Relaxed structures: WVS4

In WVS4, one V atom in 4 was replaced by Ga or Sb. All runs used one cell of 24 atoms, in which the atoms and the lattice relaxed.

Ga substituting for V in WVS4 (P-6m2), 1 in 4, spin-polarized, relaxed in PBE+D3(BJ) (VASP):
{"group": "P-6m2", "cell": {"a": 6.351, "c": 11.891}, "sites": [["Ga", "1b", 0, 0, 0.5], ["S", "2g", 0, 0, 0.1316], ["S", "2h", "1/3", "2/3", 0.3769], ["S", "6n", 0.0002, 0.5001, 0.1316], ["S", "6n", 0.3469, 0.1734, 0.3723], ["V", "3k", 0.5017, 0.0033, 0.5], ["W", "1c", "1/3", "2/3", 0], ["W", "3j", 0.3334, 0.1667, 0]]}

Sb substituting for V in WVS4 (P-6m2), 1 in 4, spin-polarized, relaxed in PBE+D3(BJ) (VASP):
{"group": "P-6m2", "cell": {"a": 6.416, "c": 11.869}, "sites": [["S", "2g", 0, 0, 0.131], ["S", "2h", "1/3", "2/3", 0.3791], ["S", "6n", 0.0005, 0.5002, 0.1308], ["S", "6n", 0.3615, 0.1807, 0.3695], ["Sb", "1b", 0, 0, 0.5], ["V", "3k", 0.504, 0.008, 0.5], ["W", "1c", "1/3", "2/3", 0], ["W", "3j", 0.3334, 0.1667, 0]]}
